Relaxed structures: InGa4Al2As7

One point defect at a time was put into InGa4Al2As7: Ga vacancy (site 3 of 4); Al-on-Ga antisite (site 4 of 4); As vacancy (site 3 of 7). The perfect cell has 42 atoms. Its lattice was held, and the atoms relaxed.

A neutral Ga vacancy (site 3 of 4) in InGa4Al2As7 (R3m), 42-atom cell, spin-polarized, relaxed in r2SCAN:
41
Lattice="-6.0784 -3.5094 0 -6.0784 3.5094 0 2.0261 -1.1698 -23.2157" pbc="T T T"
In -4.052 -4.678 -23.211
In -6.079 -1.17 -23.211
In -2.028 -1.169 -23.21
As -8.098 0.004 -22.133
As -4.06 0.005 -22.133
As 0 -0.007 -22.133
Ga 0 -0.062 -19.652
Ga -8.051 0.031 -19.652
Ga -4.107 0.031 -19.652
As -4.052 -2.339 -18.926
As -2.026 1.17 -18.926
As -6.078 1.17 -18.697
Ga -4.053 -2.339 -16.452
Ga -2.027 1.17 -16.452
As -1.899 -1.243 -15.783
As -6.079 -1.022 -15.784
As -4.181 2.266 -15.784
Ga -6.078 -1.158 -13.339
Ga -2.015 -1.176 -13.337
Ga -4.063 2.333 -13.339
As -8.104 0 -12.488
As -4.053 0 -12.488
As 0 0 -12.488
Al -6.078 -3.506 -10.025
Al -8.107 -0.002 -10.025
Al -4.049 -0.002 -10.025
As -4.052 -2.34 -9.203
As -6.078 1.17 -9.209
As -2.026 1.169 -9.203
Al -4.051 -2.34 -6.737
Al -6.078 1.17 -6.741
Al -2.026 1.169 -6.737
As -6.078 -1.17 -5.929
As -2.025 -1.17 -5.926
As -4.052 2.339 -5.929
Ga -6.078 -1.17 -3.462
Ga -2.026 -1.17 -3.457
Ga -4.052 2.339 -3.462
As -6.076 -3.508 -2.642
As -8.104 -0.002 -2.642
As -4.054 0.001 -2.642

A neutral Ga vacancy (site 3 of 4) in InGa4Al2As7 (R3m), 42-atom cell, spin-polarized, relaxed in PBEsol:
41
Lattice="-6.07 -3.5045 0 -6.07 3.5045 0 2.0233 -1.1682 -23.1739" pbc="T T T"
In -10.114 -1.165 -23.154
In -6.071 -1.172 -23.154
In -2.028 -1.165 -23.153
As -8.082 0.007 -22.066
As -4.06 0.007 -22.066
As -0.001 -0.013 -22.066
Ga -0.001 -0.085 -19.586
Ga -8.02 0.043 -19.586
Ga -4.121 0.043 -19.584
As -8.094 -2.335 -18.883
As -4.048 -2.336 -18.883
As -6.072 1.169 -18.528
Ga -8.094 -2.335 -16.41
Ga -4.048 -2.336 -16.41
As -1.846 -1.271 -15.801
As -6.071 -0.959 -15.801
As -4.228 2.232 -15.801
Ga -6.069 -1.153 -13.351
Ga -4.06 2.328 -13.351
Ga -2.007 -1.177 -13.348
As -6.069 -3.501 -12.498
As -8.096 -0.003 -12.498
As -4.043 -0.002 -12.499
Al -6.069 -3.499 -10.03
Al -8.097 -0.003 -10.03
Al -4.041 -0.003 -10.031
As -4.046 -2.336 -9.2
As -6.07 1.168 -9.213
As -2.023 1.167 -9.2
Al -4.045 -2.336 -6.73
Al -6.07 1.168 -6.738
Al -2.023 1.167 -6.73
As -6.069 -1.167 -5.917
As -2.022 -1.169 -5.91
As -4.047 2.335 -5.917
Ga -6.07 -1.167 -3.448
Ga -2.022 -1.169 -3.439
Ga -4.047 2.336 -3.448
As -6.066 -3.502 -2.623
As -8.093 -0.004 -2.623
As -4.049 0.002 -2.622

A neutral Al-on-Ga antisite (site 4 of 4) in InGa4Al2As7 (R3m), 42-atom cell, relaxed in r2SCAN:
42
Lattice="-6.0784 -3.5094 0 -6.0784 3.5094 0 2.0261 -1.1698 -23.2157" pbc="T T T"
As -8.104 0 -22.192
As -4.052 0 -22.193
As 0 0 -22.192
Al -4.052 0 -19.758
Ga -8.104 0 -19.748
Ga 0 0 -19.748
As -4.052 -2.338 -18.955
As -6.077 1.169 -18.955
As -2.027 1.169 -18.955
Ga -8.102 -2.338 -16.498
Ga -4.052 -2.342 -16.498
Ga -6.08 1.171 -16.498
As -6.078 -1.169 -15.697
As -2.027 -1.169 -15.697
As -4.052 2.339 -15.697
Ga -6.078 -1.17 -13.245
Ga -2.026 -1.17 -13.245
Ga -4.052 2.339 -13.245
As -8.105 0 -12.437
As -4.052 0 -12.436
As 0 0 -12.437
Al -8.105 0 -9.98
Al -4.052 0 -9.98
Al 0 0 -9.98
As -4.052 -2.339 -9.178
As -6.079 1.17 -9.178
As -2.026 1.17 -9.178
Al -4.052 -2.34 -6.717
Al -6.078 1.17 -6.717
Al -2.026 1.17 -6.717
As -6.078 -1.17 -5.921
As -2.026 -1.17 -5.921
As -4.052 2.34 -5.921
Ga -6.079 -1.17 -3.46
Ga -2.026 -1.17 -3.46
Ga -4.052 2.34 -3.46
As -8.105 0 -2.654
As -4.052 0 -2.654
As 0 0 -2.654
In -8.105 0 -0.02
In -4.052 0 -0.02
In 0 0 -0.02

A neutral Al-on-Ga antisite (site 4 of 4) in InGa4Al2As7 (R3m), 42-atom cell, relaxed in PBEsol:
42
Lattice="-6.07 -3.5045 0 -6.07 3.5045 0 2.0233 -1.1682 -23.1739" pbc="T T T"
As -8.093 0 -22.155
As -4.046 0 -22.159
As 0 0 -22.155
Ga -8.093 0 -19.715
Al -4.046 0 -19.723
Ga 0 0 -19.715
As -8.092 -2.336 -18.922
As -4.046 -2.338 -18.922
As -6.071 1.169 -18.923
Ga -8.091 -2.335 -16.469
Ga -4.046 -2.339 -16.469
Ga -6.072 1.169 -16.469
As -6.069 -1.168 -15.67
As -2.024 -1.168 -15.67
As -4.047 2.335 -15.67
Ga -6.07 -1.168 -13.222
Ga -2.023 -1.168 -13.222
Ga -4.047 2.336 -13.222
As -8.093 0 -12.419
As -4.047 0 -12.418
As 0 0 -12.419
Al -8.094 0 -9.963
Al -4.047 0 -9.962
Al 0 0 -9.963
As -4.047 -2.336 -9.162
As -6.07 1.168 -9.162
As -2.024 1.168 -9.162
Al -4.047 -2.336 -6.702
Al -6.07 1.168 -6.702
Al -2.023 1.168 -6.702
As -6.07 -1.168 -5.905
As -2.023 -1.168 -5.905
As -4.047 2.336 -5.905
Ga -6.07 -1.168 -3.448
Ga -2.024 -1.168 -3.448
Ga -4.047 2.336 -3.448
As -8.094 0 -2.646
As -4.047 0 -2.646
As 0 0 -2.646
In -6.07 -3.504 -0.022
In -8.094 -0.001 -0.022
In -4.045 -0.001 -0.022

A neutral As vacancy (site 3 of 7) in InGa4Al2As7 (R3m), 42-atom cell, spin-polarized, relaxed in r2SCAN:
41
Lattice="-6.0784 -3.5094 0 -6.0784 3.5094 0 2.0261 -1.1698 -23.2157" pbc="T T T"
As -8.073 -0.013 -22.21
As -4.025 -0.021 -22.21
As 0.042 -0.024 -22.213
Ga -8.123 0.01 -19.756
Ga -4.07 0.011 -19.756
Ga -0.018 0.01 -19.752
As -4.074 -2.324 -18.937
As -6.102 1.181 -18.937
As -2.055 1.186 -18.929
Ga -4.113 -2.304 -16.467
Ga -6.139 1.205 -16.467
Ga -2.098 1.211 -16.45
As -6.142 -1.138 -15.646
As -2.085 -1.131 -15.646
As -4.143 2.392 -15.624
Ga -6.19 -1.154 -13.177
Ga -2.096 -1.081 -13.177
Ga -4.217 2.435 -13.142
As -8.214 0.048 -12.419
As -4.149 0.07 -12.419
As -0.164 0.094 -12.173
Al -8.245 0.018 -9.985
Al -4.138 0.113 -9.985
Al -0.328 0.189 -9.574
As -4.121 -2.241 -9.165
As -6.198 1.18 -9.165
Al -1.729 0.998 -7.092
Al -3.897 -2.407 -6.728
Al -5.943 1.069 -6.728
As -3.811 2.2 -6.13
As -5.949 -1.275 -5.967
As -1.871 -1.23 -5.967
Ga -3.901 2.252 -3.611
Ga -5.995 -1.245 -3.507
Ga -1.92 -1.204 -3.507
As -8.012 -0.05 -2.709
As -3.963 -0.055 -2.709
As 0.135 -0.078 -2.724
In -8.075 -0.026 -0.056
In -4.015 -0.013 -0.056
In -6.027 3.479 -0.068

A neutral As vacancy (site 3 of 7) in InGa4Al2As7 (R3m), 42-atom cell, spin-polarized, relaxed in PBEsol:
41
Lattice="-6.07 -3.5045 0 -6.07 3.5045 0 2.0233 -1.1682 -23.1739" pbc="T T T"
As -8.07 -0.009 -22.176
As -4.027 -0.016 -22.176
As 0.033 -0.019 -22.185
Ga -8.107 0.006 -19.719
Ga -4.058 0.009 -19.719
Ga -0.014 0.008 -19.721
As -4.062 -2.326 -18.903
As -6.087 1.176 -18.903
As -2.043 1.179 -18.889
Ga -4.089 -2.31 -16.431
Ga -6.114 1.192 -16.431
Ga -2.073 1.197 -16.405
As -6.109 -1.144 -15.6
As -2.063 -1.147 -15.6
As -4.116 2.376 -15.593
Ga -6.148 -1.162 -13.127
Ga -2.068 -1.104 -13.127
Ga -4.169 2.407 -13.114
As -8.174 0.019 -12.355
As -4.104 0.06 -12.355
As -0.125 0.072 -12.155
Al -8.244 -0.092 -9.904
Al -4.042 0.176 -9.904
Al -0.298 0.172 -9.592
As -4.097 -2.229 -9.163
As -6.188 1.158 -9.163
Al -1.796 1.037 -7.139
Al -3.925 -2.388 -6.728
Al -5.964 1.089 -6.728
As -3.84 2.217 -6.116
As -5.991 -1.262 -5.985
As -1.903 -1.189 -5.985
Ga -3.924 2.266 -3.607
Ga -6.027 -1.23 -3.52
Ga -1.948 -1.175 -3.52
As 0.108 -0.062 -2.727
As -8.03 -0.026 -2.716
As -3.993 -0.042 -2.716
In -8.072 -0.017 -0.067
In -4.022 -0.01 -0.067
In -6.027 3.48 -0.077
